Relaxed structures: Sr3Ga2SnSi

Shear strain was applied to Sr3Ga2SnSi between [001] and [100]. The strain is the decrease of the right angle between them, in hundredths of a radian. Indices refer to the conventional cell of the ordered crystal (Imm2). Only the atoms relaxed in the strained cells.

Sr3Ga2SnSi (Imm2), relaxed in vdW-DF3-opt2 (Quantum ESPRESSO):
{"group": "Imm2", "cell": {"a": 4.303, "b": 4.789, "c": 19.242}, "sites": [["Ga", "2b", 0, 0.5, 0.7597], ["Ga", "2b", 0, 0.5, 0.8862], ["Si", "2a", 0, 0, 0.4574], ["Sn", "2a", 0, 0, 0.1778], ["Sr", "2a", 0, 0, 0.6325], ["Sr", "2a", 0, 0, 0.9989], ["Sr", "2b", 0, 0.5, 0.3217]]}

Sr3Ga2SnSi (Imm2), relaxed in r2SCAN+rVV10+SOC (our DFT code):
{"group": "Imm2", "cell": {"a": 4.299, "b": 4.831, "c": 19.244}, "sites": [["Ga", "2b", 0, 0.5, 0.76], ["Ga", "2b", 0, 0.5, 0.8859], ["Si", "2a", 0, 0, 0.456], ["Sn", "2a", 0, 0, 0.179], ["Sr", "2a", 0, 0, 0.6331], ["Sr", "2a", 0, 0, 0.9986], ["Sr", "2b", 0, 0.5, 0.3215]]}

Sr3Ga2SnSi (Imm2), +0.75% shear strain between [001] and [100], relaxed in r2SCAN (our DFT code):
{"group": "Cm", "cell": {"a": 19.769, "b": 4.861, "c": 4.314, "beta": 102.18}, "sites": [["Ga", "2a", 0.1142, 0.5, 0.115], ["Ga", "2a", 0.2399, 0.5, 0.2396], ["Si", "2a", 0.0441, 0.5, 0.5463], ["Sn", "2a", 0.3209, 0.5, 0.8187], ["Sr", "2a", 0.0017, 0, 0.0033], ["Sr", "2a", 0.1784, 0, 0.6784], ["Sr", "2a", 0.3666, 0, 0.3645]]}

Sr3Ga2SnSi (Imm2), +0.75% shear strain between [001] and [100], relaxed in PBEsol (our DFT code):
{"group": "Cm", "cell": {"a": 19.638, "b": 4.774, "c": 4.282, "beta": 102.16}, "sites": [["Ga", "2a", 0.1138, 0.5, 0.1145], ["Ga", "2a", 0.2401, 0.5, 0.2399], ["Si", "2a", 0.0436, 0.5, 0.5459], ["Sn", "2a", 0.3215, 0.5, 0.8193], ["Sr", "2a", 0.0012, 0, 0.0029], ["Sr", "2a", 0.1782, 0, 0.6781], ["Sr", "2a", 0.3676, 0, 0.3654]]}

Sr3Ga2SnSi (Imm2), +0.75% shear strain between [001] and [100], relaxed in r2SCAN+rVV10+SOC (our DFT code):
{"group": "Cm", "cell": {"a": 19.687, "b": 4.831, "c": 4.299, "beta": 102.18}, "sites": [["Ga", "2a", 0.1141, 0.5, 0.1149], ["Ga", "2a", 0.24, 0.5, 0.2397], ["Si", "2a", 0.044, 0.5, 0.5462], ["Sn", "2a", 0.321, 0.5, 0.8188], ["Sr", "2a", 0.0014, 0, 0.0031], ["Sr", "2a", 0.1785, 0, 0.6784], ["Sr", "2a", 0.3669, 0, 0.3647]]}

Sr3Ga2SnSi (Imm2), +1.5% shear strain between [001] and [100], relaxed in r2SCAN (our DFT code):
{"group": "Cm", "cell": {"a": 19.738, "b": 4.861, "c": 4.315, "beta": 101.77}, "sites": [["Ga", "2a", 0.1142, 0.5, 0.1158], ["Ga", "2a", 0.2399, 0.5, 0.2393], ["Si", "2a", 0.0441, 0.5, 0.5486], ["Sn", "2a", 0.3209, 0.5, 0.8165], ["Sr", "2a", 0.0017, 0, 0.0049], ["Sr", "2a", 0.1784, 0, 0.6784], ["Sr", "2a", 0.3666, 0, 0.3624]]}

Sr3Ga2SnSi (Imm2), +1.5% shear strain between [001] and [100], relaxed in PBEsol (our DFT code):
{"group": "Cm", "cell": {"a": 19.607, "b": 4.774, "c": 4.282, "beta": 101.75}, "sites": [["Ga", "2a", 0.1138, 0.5, 0.1152], ["Ga", "2a", 0.2401, 0.5, 0.2396], ["Si", "2a", 0.0436, 0.5, 0.5482], ["Sn", "2a", 0.3215, 0.5, 0.817], ["Sr", "2a", 0.0012, 0, 0.0046], ["Sr", "2a", 0.1782, 0, 0.6781], ["Sr", "2a", 0.3676, 0, 0.3632]]}

Sr3Ga2SnSi (Imm2), +1.5% shear strain between [001] and [100], relaxed in r2SCAN+rVV10+SOC (our DFT code):
{"group": "Cm", "cell": {"a": 19.656, "b": 4.831, "c": 4.299, "beta": 101.77}, "sites": [["Ga", "2a", 0.1141, 0.5, 0.1157], ["Ga", "2a", 0.24, 0.5, 0.2394], ["Si", "2a", 0.044, 0.5, 0.5485], ["Sn", "2a", 0.3211, 0.5, 0.8166], ["Sr", "2a", 0.0014, 0, 0.0047], ["Sr", "2a", 0.1785, 0, 0.6784], ["Sr", "2a", 0.3669, 0, 0.3625]]}

Sr3Ga2SnSi (Imm2), +2.25% shear strain between [001] and [100], relaxed in r2SCAN (our DFT code):
{"group": "Cm", "cell": {"a": 19.707, "b": 4.861, "c": 4.315, "beta": 101.35}, "sites": [["Ga", "2a", 0.1142, 0.5, 0.1166], ["Ga", "2a", 0.2399, 0.5, 0.239], ["Si", "2a", 0.0441, 0.5, 0.5508], ["Sn", "2a", 0.321, 0.5, 0.8143], ["Sr", "2a", 0.0017, 0, 0.0065], ["Sr", "2a", 0.1784, 0, 0.6784], ["Sr", "2a", 0.3666, 0, 0.3603]]}

Sr3Ga2SnSi (Imm2), +2.25% shear strain between [001] and [100], relaxed in PBEsol (our DFT code):
{"group": "Cm", "cell": {"a": 19.577, "b": 4.774, "c": 4.282, "beta": 101.34}, "sites": [["Ga", "2a", 0.1138, 0.5, 0.1159], ["Ga", "2a", 0.2401, 0.5, 0.2394], ["Si", "2a", 0.0436, 0.5, 0.5505], ["Sn", "2a", 0.3216, 0.5, 0.8148], ["Sr", "2a", 0.0012, 0, 0.0063], ["Sr", "2a", 0.1782, 0, 0.6781], ["Sr", "2a", 0.3676, 0, 0.3609]]}

Sr3Ga2SnSi (Imm2), +2.25% shear strain between [001] and [100], relaxed in vdW-DF3-opt2 (Quantum ESPRESSO):
{"group": "Cm", "cell": {"a": 19.626, "b": 4.79, "c": 4.302, "beta": 101.37}, "sites": [["Ga", "2a", 0.1138, 0.5, 0.1158], ["Ga", "2a", 0.2403, 0.5, 0.2397], ["Si", "2a", 0.0426, 0.5, 0.5491], ["Sn", "2a", 0.3223, 0.5, 0.8158], ["Sr", "2a", 0.0011, 0, 0.006], ["Sr", "2a", 0.1783, 0, 0.6783], ["Sr", "2a", 0.3675, 0, 0.3612]]}

Sr3Ga2SnSi (Imm2), +2.25% shear strain between [001] and [100], relaxed in r2SCAN+rVV10+SOC (our DFT code):
{"group": "Cm", "cell": {"a": 19.625, "b": 4.831, "c": 4.3, "beta": 101.36}, "sites": [["Ga", "2a", 0.1141, 0.5, 0.1165], ["Ga", "2a", 0.24, 0.5, 0.2391], ["Si", "2a", 0.0439, 0.5, 0.5507], ["Sn", "2a", 0.3211, 0.5, 0.8143], ["Sr", "2a", 0.0014, 0, 0.0064], ["Sr", "2a", 0.1785, 0, 0.6784], ["Sr", "2a", 0.3669, 0, 0.3604]]}

Sr3Ga2SnSi (Imm2), +2.25% shear strain between [001] and [100], relaxed in HSE06 (our DFT code):
{"group": "Cm", "cell": {"a": 19.756, "b": 4.875, "c": 4.317, "beta": 101.33}, "sites": [["Ga", "2a", 0.114, 0.5, 0.1164], ["Ga", "2a", 0.2402, 0.5, 0.2395], ["Si", "2a", 0.0439, 0.5, 0.5507], ["Sn", "2a", 0.321, 0.5, 0.8145], ["Sr", "2a", 0.0015, 0, 0.0056], ["Sr", "2a", 0.1784, 0, 0.6783], ["Sr", "2a", 0.367, 0, 0.361]]}
